Tetragonal BaCa2LaNi from first principles

The starting structure is a calculated one from the Alexandria database (agm001611555).

r2SCAN: meta-GGA DFT (our DFT code), gave the structure
PBEsol: plane-wave DFT (our DFT code), relaxed for itself

Computing times, on virtual CPUs of a shared AMD EPYC server
Method | k-points | One run
r2SCAN (our DFT code) | 7×7×8 | 60 s on 1 CPU
PBEsol (our DFT code) | 7×7×8 | 44 s on 1 CPU
MS-B86bl (VASP) | 7×7×8 | not given
r2SCAN+rVV10 (our DFT code) | 7×7×8 | 42 s on 1 CPU
HSE06 (our DFT code) | 6×6×7 | 52 s on 6 CPUs
One run is the wall time to compute the 5-atom cell from scratch, at fixed geometry with those k-points, plus any analysis of its bands, orbitals and charges, which differs between methods.

The properties listed below are for a state with no moment on Ni. The plasma energy is the unscreened one, from the bands' slopes on the Fermi surface, which was sampled on a fine grid of its own, and not on the k-mesh. It is not the plasmon's energy, which is shifted by transitions between bands. Among metals that have been measured, Drude fits to optical data mostly come within 10% of such values for simple and noble metals. They are up to about 40% lower for transition metals and their compounds, and lower still for strongly correlated ones. The mean over directions is a root mean square. The product ρλ of resistivity and mean free path follows from the Fermi surface alone, which was sampled on a fine grid of its own, and not on the k-mesh. It assumes one mean free path λ for all electrons, and gives neither ρ nor λ by itself. The smaller it is, the less resistivity a thin film's or wire's surfaces add. As a guide to real films it is rough: among metals that have been measured, fits to resistivity against thickness match it for some, and are larger for most, at times tenfold. The mean over directions is a harmonic one, and can be far from the value in any one direction: here the values in the basal plane and along c differ by a factor of up to 1.7.

{"space_group": "P4/mmm (No. 123)", "abc_angstrom": [5.913, 5.913, 5.331], "angles": [90, 90, 90], "sites": [["Ca", "2e", 0, 0.5, 0.5], ["Ni", "1d", 0.5, 0.5, 0.5], ["Ba", "1a", 0, 0, 0], ["La", "1c", 0.5, 0.5, 0]]}

Formation energy (eV/atom): r2SCAN gives −0.058, PBEsol gives −0.051
Volume per atom (Å³): r2SCAN gives 37.28, PBEsol gives 35.33
Drude plasma energy (mean over directions), in eV: r2SCAN gives 2.26, PBEsol gives 2.40
Resistivity times mean free path, ρλ (mean over directions), in 10⁻¹⁶ Ω m²: r2SCAN gives 32.8, PBEsol gives 27.9

It has no band gap in r2SCAN. It has none in HSE06 either.

At 0 K, PBEsol finds an imaginary vibration in a supercell of 40 atoms, which may only come from too few k-points.